Cubic Cs4CaPb3Br12 from first principles

Cs4CaPb3Br12 was built from CsPbBr3 (Pm-3m) by replacing 25% of the Pb by Cd in an ordered pattern, then replacing Cd by Ca.

How was it computed?
The geometry is from r2SCAN (VASP, 500 eV cutoff) under symmetry constraints. Values from PBEsol (VASP) and the machine-learned potential MACE-MPA-0 follow a separate relaxation.

Computing times, on virtual CPUs of a shared Intel Xeon server
Method | k-points | One run
r2SCAN (VASP) | 3×3×3 | not given
PBEsol (VASP) | 3×3×3 | not given
LAK (VASP) | 3×3×3 | not given
HSE06@PBE (GPAW) | 2×2×2 | 3 min on 8 CPUs
MACE-MPA-0 | n/a | under 1 s on 1 CPU
One run is the wall time to compute the 20-atom cell from scratch, at fixed geometry with those k-points, plus any analysis of its bands, orbitals and charges, which differs between methods.

A machine-learned potential finds that this structure, once disturbed, distorts and gains at least 12 meV per atom. Spin-orbit coupling is left out of the properties listed below, though the crystal holds Pb. The formation energy's elemental references include the Br2 molecule.

Where are the atoms?
data_Cs4CaPb3Br12
_symmetry_space_group_name_H-M 'Im-3m'
_symmetry_Int_Tables_number 229
_cell_length_a 11.776
_cell_length_b 11.776
_cell_length_c 11.776
_cell_angle_alpha 90
_cell_angle_beta 90
_cell_angle_gamma 90
loop_
_atom_site_label
_atom_site_fract_x
_atom_site_fract_y
_atom_site_fract_z
Br1 0 0 0.2446
Br2 0 0.25 0.5
Cs1 0.25 0.25 0.25
Ca1 0 0 0
Pb1 0 0 0.5

What is known of its stability?
At 0 K, MACE-MPA-0 finds it unstable, with imaginary vibration at the zone centre (down to 29i cm⁻¹).

What does the calculation predict?
Property | Method and value
Band gap (eV) | r2SCAN gives 2.84, PBEsol gives 2.27
Formation energy (eV/atom) | r2SCAN gives −1.783, PBEsol gives −1.577, MACE-MPA-0 gives −1.624
Volume per atom (Å³) | r2SCAN gives 40.83, PBEsol gives 39.50, MACE-MPA-0 gives 42.44
Bulk modulus (GPa) | MACE-MPA-0 gives 20

In r2SCAN the gap is direct; the valence edge is mainly Br p and Pb s; the conduction edge is mainly Pb p.